Relaxed structures: Mo2S3Te

One point defect at a time was put into Mo2S3Te: S vacancy (site 1 of 3); S vacancy (site 3 of 3); H interstitial. The perfect cell has 24 atoms. Its lattice was held, and the atoms relaxed.

Mo2S3Te (P2/m), relaxed in r2SCAN+D3(BJ):
{"group": "P2/m", "cell": {"a": 5.606, "b": 3.257, "c": 12.965, "beta": 92.45}, "sites": [["Mo", "2m", 0.3633, 0, 0.7343], ["Mo", "2n", 0.1477, 0.5, 0.2654], ["S", "2m", 0.2975, 0, 0.1483], ["S", "2m", 0.3191, 0, 0.3851], ["S", "2n", 0.179, 0.5, 0.62], ["Te", "2n", 0.2061, 0.5, 0.8839]]}

Mo2S3Te (P2/m), relaxed in rVV10:
{"group": "P2/m", "cell": {"a": 5.689, "b": 3.309, "c": 13.051, "beta": 92.59}, "sites": [["Mo", "2m", 0.3637, 0, 0.734], ["Mo", "2n", 0.1473, 0.5, 0.2656], ["S", "2m", 0.2964, 0, 0.1477], ["S", "2m", 0.3192, 0, 0.3863], ["S", "2n", 0.1788, 0.5, 0.619], ["Te", "2n", 0.2077, 0.5, 0.8856]]}

Mo2S3Te (P2/m), relaxed in r2SCAN+D3(BJ)+SOC:
{"group": "P2/m", "cell": {"a": 5.606, "b": 3.257, "c": 12.964, "beta": 92.45}, "sites": [["Mo", "2m", 0.3629, 0, 0.7343], ["Mo", "2n", 0.1481, 0.5, 0.2653], ["S", "2m", 0.2979, 0, 0.1482], ["S", "2m", 0.3195, 0, 0.3851], ["S", "2n", 0.1786, 0.5, 0.6201], ["Te", "2n", 0.2057, 0.5, 0.884]]}

A neutral S vacancy (site 1 of 3) in Mo2S3Te (P2/m), 24-atom cell, relaxed in r2SCAN+D3(BJ):
23
Lattice="-5.6051 3.2571 -0.1168 5.6051 3.2571 0.1168 -0.2839 -3.2571 -12.9622" pbc="T T T"
Te 0.911 -1.629 -11.42
Te 0.914 1.629 -11.423
S -1.901 -0.001 -11.064
S 3.704 0.001 -10.947
Mo -3.768 0 -9.579
Mo -1.028 -1.629 -9.526
Mo 1.837 0 -9.463
Mo -1.027 1.629 -9.53
S -4.769 1.629 -8.119
S -1.953 0.003 -7.995
S 0.836 1.629 -8.005
S -1.953 3.254 -7.995
S 1.664 -0.01 -4.954
S 1.664 3.267 -4.954
S 4.494 1.629 -4.821
Mo -2.117 3.234 -3.497
Mo 0.724 1.629 -3.435
Mo 3.488 3.28 -3.381
Mo 0.747 4.886 -3.429
S -3.973 3.291 -2.021
S 1.632 3.224 -1.904
Te -1.194 1.629 -1.568
Te -1.228 4.886 -1.559

A neutral S vacancy (site 1 of 3) in Mo2S3Te (P2/m), 24-atom cell, relaxed in rVV10:
23
Lattice="-5.6873 3.3092 -0.1246 5.6873 3.3092 0.1246 -0.3043 -3.3092 -13.0476" pbc="T T T"
Te 0.919 -1.655 -11.513
Te 0.922 1.655 -11.516
S -1.935 0 -11.143
S 3.752 0 -11.019
Mo -1.052 -1.655 -9.584
Mo -3.832 0 -9.64
Mo -1.051 1.655 -9.587
Mo 1.856 0 -9.516
S -4.848 1.655 -8.162
S -1.991 0.003 -8.031
S 0.838 1.655 -8.04
S -1.991 3.306 -8.031
S 1.683 -0.01 -5.004
S 1.683 3.319 -5.004
S 4.553 1.655 -4.864
Mo 0.725 1.655 -3.467
Mo -2.155 3.287 -3.531
Mo 0.751 4.964 -3.46
Mo 3.532 3.331 -3.406
S -4.044 3.342 -2.036
S 1.644 3.276 -1.912
Te -1.224 1.655 -1.562
Te -1.253 4.964 -1.55

A neutral S vacancy (site 1 of 3) in Mo2S3Te (P2/m), 24-atom cell, relaxed in r2SCAN+D3(BJ)+SOC:
23
Lattice="-5.6046 3.2575 -0.117 5.6046 3.2575 0.117 -0.2843 -3.2575 -12.9609" pbc="T T T"
Te 0.907 -1.629 -11.42
Te 0.91 1.629 -11.423
S -1.904 -0.001 -11.064
S 3.7 0.001 -10.947
Mo -3.772 0 -9.579
Mo -1.032 -1.629 -9.526
Mo 1.833 0 -9.462
Mo -1.031 1.629 -9.529
S -4.772 1.629 -8.119
S -1.956 0.003 -7.995
S 0.831 1.629 -8.004
S -1.956 3.255 -7.995
S 1.668 -0.011 -4.953
S 1.668 3.268 -4.953
S 4.498 1.629 -4.821
Mo -2.111 3.235 -3.496
Mo 0.725 1.629 -3.435
Mo 3.493 3.28 -3.379
Mo 0.75 4.886 -3.429
S -3.969 3.291 -2.021
S 1.635 3.224 -1.904
Te -1.191 1.629 -1.565
Te -1.224 4.886 -1.556

A neutral S vacancy (site 3 of 3) in Mo2S3Te (P2/m), 24-atom cell, relaxed in r2SCAN+D3(BJ):
23
Lattice="-5.6051 3.2571 -0.1168 5.6051 3.2571 0.1168 -0.2839 -3.2571 -12.9622" pbc="T T T"
Te 0.957 -1.625 -11.438
Te 0.957 1.625 -11.438
S -1.857 0 -11.075
S 3.749 0 -10.956
Mo -3.726 0 -9.596
Mo -0.984 -1.628 -9.54
Mo 1.88 0 -9.474
Mo -0.984 1.628 -9.54
S -4.726 1.628 -8.136
S -1.915 0 -8.009
S 0.879 1.63 -8.019
S -1.911 3.257 -8.007
S 1.588 0 -4.955
S -1.159 1.592 -4.93
S 1.617 3.257 -4.938
S 4.446 1.665 -4.813
Mo -2.16 3.257 -3.493
Mo 0.724 1.645 -3.436
Mo 3.381 3.257 -3.357
Mo 0.724 4.869 -3.436
S -4.021 3.257 -2.022
Te -1.243 1.638 -1.528
Te -1.243 4.876 -1.528

A neutral S vacancy (site 3 of 3) in Mo2S3Te (P2/m), 24-atom cell, relaxed in rVV10:
23
Lattice="-5.6873 3.3092 -0.1246 5.6873 3.3092 0.1246 -0.3043 -3.3092 -13.0476" pbc="T T T"
Te 0.97 -1.651 -11.535
Te 0.97 1.651 -11.535
S -1.886 0 -11.156
S 3.801 0 -11.029
Mo -3.784 0 -9.66
Mo -1.003 -1.653 -9.599
Mo -1.003 1.653 -9.599
Mo 1.903 0 -9.529
S -4.8 1.653 -8.181
S 0.887 1.656 -8.057
S -1.948 0 -8.047
S -1.944 3.309 -8.045
S 1.599 0 -5.002
S -1.189 1.619 -4.976
S 1.627 3.309 -4.985
S 4.498 1.69 -4.851
Mo 0.724 1.67 -3.461
Mo -2.206 3.309 -3.522
Mo 0.724 4.948 -3.461
Mo 3.415 3.309 -3.378
S -4.095 3.309 -2.032
Te -1.276 1.663 -1.52
Te -1.276 4.955 -1.52

A neutral S vacancy (site 3 of 3) in Mo2S3Te (P2/m), 24-atom cell, relaxed in r2SCAN+D3(BJ)+SOC:
23
Lattice="-5.6046 3.2575 -0.117 5.6046 3.2575 0.117 -0.2843 -3.2575 -12.9609" pbc="T T T"
Te 0.954 -1.625 -11.436
Te 0.954 1.625 -11.436
S -1.86 0 -11.071
S 3.745 0 -10.952
Mo -3.729 0 -9.592
Mo -0.988 -1.628 -9.536
Mo 1.876 0 -9.47
Mo -0.988 1.628 -9.536
S -4.728 1.628 -8.132
S -1.918 0 -8.005
S 0.876 1.63 -8.015
S -1.915 3.257 -8.003
S 1.59 0 -4.957
S -1.155 1.593 -4.933
S 1.62 3.257 -4.941
S 4.449 1.664 -4.816
Mo -2.158 3.257 -3.497
Mo 0.728 1.644 -3.439
Mo 3.385 3.257 -3.362
Mo 0.728 4.87 -3.439
S -4.018 3.257 -2.024
Te -1.241 1.638 -1.532
Te -1.241 4.877 -1.532

A neutral H interstitial in Mo2S3Te (P2/m), 24-atom cell, relaxed in r2SCAN+D3(BJ):
25
Lattice="-5.6051 3.2571 -0.1168 5.6051 3.2571 0.1168 -0.2839 -3.2571 -12.9622" pbc="T T T"
Te 0.888 -1.674 -11.412
Te 0.89 1.583 -11.408
S -1.925 -0.045 -11.051
S 3.68 -0.046 -10.934
Mo -3.79 -0.045 -9.565
Mo -1.053 -1.674 -9.515
Mo -1.053 1.583 -9.514
Mo 1.815 -0.046 -9.448
S -4.793 1.583 -8.108
S -1.977 -0.046 -7.98
S 0.814 1.583 -7.991
S -1.977 3.212 -7.98
S 1.661 -0.02 -4.952
S 1.661 3.186 -4.952
S -1.076 1.583 -4.933
S 4.515 1.583 -4.808
H -2.962 1.583 -3.464
Mo -2.122 3.248 -3.469
Mo 0.778 1.583 -3.39
Mo 3.483 3.175 -3.352
Mo 0.778 4.84 -3.385
S -3.986 3.244 -1.934
S 1.619 3.18 -1.818
Te -1.161 1.583 -1.456
Te -1.166 4.84 -1.468

A neutral H interstitial in Mo2S3Te (P2/m), 24-atom cell, relaxed in rVV10:
25
Lattice="-5.6873 3.3092 -0.1246 5.6873 3.3092 0.1246 -0.3043 -3.3092 -13.0476" pbc="T T T"
Te 0.904 -1.701 -11.505
Te 0.906 1.608 -11.501
S -1.952 -0.046 -11.129
S 3.736 -0.047 -11.005
Mo -1.069 -1.701 -9.571
Mo -3.847 -0.046 -9.625
Mo -1.068 1.608 -9.571
Mo 1.841 -0.047 -9.501
S -4.865 1.608 -8.151
S -2.008 -0.047 -8.016
S 0.824 1.608 -8.026
S -2.008 3.263 -8.016
S 1.671 -0.019 -5.004
S -1.104 1.608 -4.987
S 1.671 3.236 -5.004
S 4.569 1.608 -4.851
H -3.018 1.608 -3.49
Mo -2.166 3.299 -3.503
Mo 0.771 1.608 -3.418
Mo 3.521 3.227 -3.378
Mo 0.775 4.918 -3.414
S -4.062 3.298 -1.948
S 1.625 3.228 -1.823
Te -1.202 4.918 -1.458
Te -1.197 1.608 -1.444

A neutral H interstitial in Mo2S3Te (P2/m), 24-atom cell, relaxed in r2SCAN+D3(BJ)+SOC:
25
Lattice="-5.6046 3.2575 -0.117 5.6046 3.2575 0.117 -0.2843 -3.2575 -12.9609" pbc="T T T"
Te 0.884 -1.674 -11.412
Te 0.887 1.583 -11.409
S -1.928 -0.045 -11.051
S 3.676 -0.046 -10.934
Mo -3.794 -0.045 -9.565
Mo -1.057 -1.674 -9.515
Mo -1.056 1.583 -9.514
Mo 1.811 -0.046 -9.448
S -4.796 1.583 -8.108
S -1.981 -0.046 -7.98
S 0.81 1.583 -7.991
S -1.981 3.212 -7.98
S 1.664 -0.02 -4.951
S 1.664 3.186 -4.951
S -1.073 1.583 -4.933
S 4.518 1.583 -4.807
H -2.958 1.583 -3.463
Mo -2.118 3.248 -3.468
Mo 0.78 1.583 -3.389
Mo 3.486 3.176 -3.351
Mo 0.781 4.841 -3.384
S -3.983 3.244 -1.934
S 1.622 3.18 -1.817
Te -1.158 1.583 -1.454
Te -1.163 4.841 -1.467
